Relaxed structures: WSnTe4

In WSnTe4, a fraction x of the Te atoms was replaced by Se. Every composition used one cell of 12 atoms with 8 of these sites, and the atoms and the lattice relaxed.

WSnTe4 (Imma), relaxed in PBEsol (GPAW):
{"group": "Imma", "cell": {"a": 7.221, "b": 8.691, "c": 11.773}, "sites": [["Sn", "4b", 0, 0, 0.5], ["Te", "8h", 0, 0.0141, 0.2496], ["Te", "8i", 0.2193, 0.25, 0.022], ["W", "4c", 0.25, 0.25, 0.25]]}

WSnTe4 (Imma), relaxed in optB88-vdW (CP2K):
{"group": "Imma", "cell": {"a": 7.537, "b": 8.84, "c": 12.138}, "sites": [["Sn", "4b", 0, 0, 0.5], ["Te", "8h", 0, 0.0164, 0.2505], ["Te", "8i", 0.2202, 0.25, 0.0246], ["W", "4c", 0.25, 0.25, 0.25]]}

WSnTe3Se (C2/m), unstable to distortion according to a learned potential, relaxed in PBEsol (GPAW):
{"group": "C2/m", "cell": {"a": 14.168, "b": 7.092, "c": 8.936, "beta": 126.36}, "sites": [["Se", "4i", 0.2417, 0.5, 0.1961], ["Sn", "2b", 0, 0.5, 0], ["Sn", "2d", 0, 0.5, 0.5], ["Te", "4i", 0.2433, 0, 0.2253], ["Te", "8j", 0.0144, 0.2199, 0.7645], ["W", "4e", 0.25, 0.25, 0]]}

WSnTe3Se (C2/m), unstable to distortion according to a learned potential, relaxed in optB88-vdW (CP2K):
{"group": "C2/m", "cell": {"a": 14.569, "b": 7.355, "c": 9.101, "beta": 126.52}, "sites": [["Se", "4i", 0.2429, 0.5, 0.194], ["Sn", "2b", 0, 0.5, 0], ["Sn", "2d", 0, 0.5, 0.5], ["Te", "4i", 0.2441, 0, 0.2245], ["Te", "8j", 0.0157, 0.2197, 0.7646], ["W", "4e", 0.25, 0.25, 0]]}

WSnTe2Se2 (P-1), unstable to distortion according to a learned potential, relaxed in PBEsol (GPAW):
{"group": "P-1", "cell": {"a": 6.983, "b": 7.725, "c": 7.921, "alpha": 64.24, "beta": 66.53, "gamma": 64.7}, "sites": [["Se", "2i", 0.2638, 0.2666, 0.2123], ["Se", "2i", 0.2708, 0.717, 0.2129], ["Sn", "1d", 0.5, 0, 0], ["Sn", "1h", 0.5, 0.5, 0.5], ["Te", "2i", 0.1791, 0.2721, 0.7641], ["Te", "2i", 0.2405, 0.7563, 0.7523], ["W", "1c", 0, 0.5, 0], ["W", "1e", 0.5, 0.5, 0]]}

WSnTe2Se2 (P-1), unstable to distortion according to a learned potential, relaxed in optB88-vdW (CP2K):
{"group": "P-1", "cell": {"a": 7.253, "b": 7.961, "c": 8.081, "alpha": 63.64, "beta": 66.28, "gamma": 64.04}, "sites": [["Se", "2i", 0.2646, 0.2719, 0.2103], ["Se", "2i", 0.2726, 0.716, 0.2096], ["Sn", "1d", 0.5, 0, 0], ["Sn", "1h", 0.5, 0.5, 0.5], ["Te", "2i", 0.1802, 0.276, 0.7623], ["Te", "2i", 0.2374, 0.7552, 0.7532], ["W", "1c", 0, 0.5, 0], ["W", "1e", 0.5, 0.5, 0]]}

WSnTeSe3 (C2/m), unstable to distortion according to a learned potential, relaxed in PBEsol (GPAW):
{"group": "C2/m", "cell": {"a": 12.865, "b": 8.51, "c": 6.868, "beta": 119.77}, "sites": [["Se", "4i", 0.2233, 0, 0.7382], ["Se", "8j", 0.004, 0.2196, 0.2535], ["Sn", "4f", 0.25, 0.25, 0.5], ["Te", "4i", 0.2412, 0, 0.1871], ["W", "2a", 0, 0, 0], ["W", "2c", 0, 0, 0.5]]}

WSnTeSe3 (C2/m), unstable to distortion according to a learned potential, relaxed in optB88-vdW (CP2K):
{"group": "C2/m", "cell": {"a": 13.135, "b": 8.73, "c": 7.091, "beta": 120.29}, "sites": [["Se", "4i", 0.223, 0, 0.7371], ["Se", "8j", 0.0015, 0.2152, 0.2508], ["Sn", "4f", 0.25, 0.25, 0.5], ["Te", "4i", 0.2426, 0, 0.191], ["W", "2a", 0, 0, 0], ["W", "2c", 0, 0, 0.5]]}

WSnSe4 (Imma), unstable to distortion according to a learned potential, relaxed in PBEsol (GPAW):
{"group": "Imma", "cell": {"a": 6.784, "b": 8.019, "c": 11.209}, "sites": [["Se", "8h", 0, 0.0142, 0.2543], ["Se", "8i", 0.2183, 0.25, 0.028], ["Sn", "4b", 0, 0, 0.5], ["W", "4c", 0.25, 0.25, 0.25]]}

WSnSe4 (Imma), unstable to distortion according to a learned potential, relaxed in optB88-vdW (CP2K):
{"group": "Imma", "cell": {"a": 7.027, "b": 8.183, "c": 11.347}, "sites": [["Se", "8h", 0, 0.018, 0.2512], ["Se", "8i", 0.2201, 0.25, 0.0277], ["Sn", "4b", 0, 0, 0.5], ["W", "4c", 0.25, 0.25, 0.25]]}
